Computed properties of Ba2Zr2N5 (P4/mmm)

This crystal was derived from Ba2Zr2O5 (P4/mmm) by replacing O by N.

VASP relaxed the cell in r2SCAN, with PBE PAW potentials (N, Zr_sv, Ba_sv_GW), a 520 eV cutoff, Gaussian smearing of 0.1 eV. A copy was also relaxed with PBEsol (VASP) and the machine-learned potential SevenNet-0.

Computing times, on virtual CPUs of a shared Intel Xeon server
Method | k-points | One run
r2SCAN (VASP) | 7×7×4 | 5.6 min on 1 CPU
PBEsol (VASP) | 7×7×4 | 2.4 min on 1 CPU
TASK (VASP) | 7×7×4 | 5.1 min on 1 CPU
SCAN (VASP) | 7×7×4 | 2 min on 4 CPUs
SevenNet-0 | n/a | under 1 s on 1 CPU
One run is the wall time to compute the 9-atom cell from scratch, at fixed geometry with those k-points, plus any analysis of its bands, orbitals and charges, which differs between methods.

r2SCAN: This metal's shear constants change too much with the k-mesh or smearing to give. The density of states is a broadened average over interpolated bands, and can be 20% or more from the value at the Fermi level itself.

The crystal is tetragonal (P4/mmm). Its primitive cell in JSON:
{"lattice_angstrom": [[4.1848, 0.0, 0.0], [0.0, 4.1848, 0.0], [0.0, 0.0, 9.0803]], "species": ["N", "N", "N", "N", "N", "Zr", "Zr", "Ba", "Ba"], "fractional": [[0.5, 0.5, 0.0], [0.0, 0.5, 0.2846], [0.0, 0.5, 0.7154], [0.5, 0.0, 0.2846], [0.5, 0.0, 0.7154], [0.5, 0.5, 0.2259], [0.5, 0.5, 0.7741], [0.0, 0.0, 0.0], [0.0, 0.0, 0.5]]}

Property | r2SCAN | PBEsol | SevenNet-0
Formation energy (eV/atom) | −0.992 | −0.902 | −0.731
Volume per atom (Å³) | 17.67 | 17.16 | 18.24
Bulk modulus (GPa) | 110 | 110 | 97
Density of states at E_F (states/eV per atom) | 0.62 | 0.66 | n/a
Shear modulus (GPa) | n/a | 39 | 28

It has no band gap in r2SCAN, and the states at the Fermi level are mainly N p. The hybrid HSE06 in the program VASP has no result, as it failed a test of convergence.

At 0 K, SevenNet-0 finds it unstable, with imaginary vibration in a supercell of 36 atoms (down to 30i cm⁻¹).